Orthorhombic LaYOs4 from first principles

This crystal was built from UOs2 (Fd-3m) by replacing U by Y, then making a 2 + 2 superlattice of Y and La (001) planes.

Method
The DFT code relaxed the cell in PBEsol, with the DFT code's soft PAW datasets, plane waves to 420 eV, Gaussian smearing of 0.1 eV. A copy was also relaxed with the hybrid HSE06, the machine-learned potential PET-MAD-S 1.6 and r2SCAN.

Computing times, on virtual CPUs of a shared AMD EPYC server
Method | k-points | One run
PBEsol | 6×6×4 | 84 s on 1 CPU
r2SCAN | 6×6×4 | 90 s on 1 CPU
HSE06 | 6×6×4 | 86 s on 8 CPUs
PET-MAD-S 1.6 | n/a | under 1 s on 1 CPU
One run is the wall time to compute the 12-atom cell from scratch, at fixed geometry with those k-points, plus any analysis of its bands, orbitals and charges, which differs between methods.

HSE06 tends to make a metal's bands too wide and its moments too large, so a GGA is often nearer to measurement. The density of states is a broadened average over interpolated bands, and can be 20% or more from the value at the Fermi level itself.

Structure
data_LaYOs4
_symmetry_space_group_name_H-M 'Pmma'
_symmetry_Int_Tables_number 51
_cell_length_a 5.274
_cell_length_b 5.377
_cell_length_c 7.702
_cell_angle_alpha 90
_cell_angle_beta 90
_cell_angle_gamma 90
loop_
_atom_site_label
_atom_site_fract_x
_atom_site_fract_y
_atom_site_fract_z
Os1 0 0.5 0.5
Os2 0 0 0
Os3 0.25 0.2629 0.2371
La1 0.25 0 0.6202
Y1 0.75 0.5 0.1267

Properties
Property | PBEsol | HSE06 | PET-MAD-S 1.6 | r2SCAN
Formation energy (eV/atom) | −0.103 | −0.096 | −0.168 | −0.162
Volume per atom (Å³) | 18.20 | 18.46 | 18.61 | 18.62
Bulk modulus (GPa) | 208 | n/a | 156 | 197
Density of states within 0.4 eV of E_F (states/eV per atom) | 1.04 | 0.68 | n/a | 0.97
Shear modulus (GPa) | 27 | n/a | 43 | 21
Debye temperature from elasticity (K) | 173 | n/a | 217 | 154

It has no band gap in PBEsol, and the states at the Fermi level are mainly Os d. It has none in HSE06 either.

Stability
At 0 K, PBEsol finds no imaginary vibration at the zone centre, though r2SCAN finds a vibration that is very soft or unstable.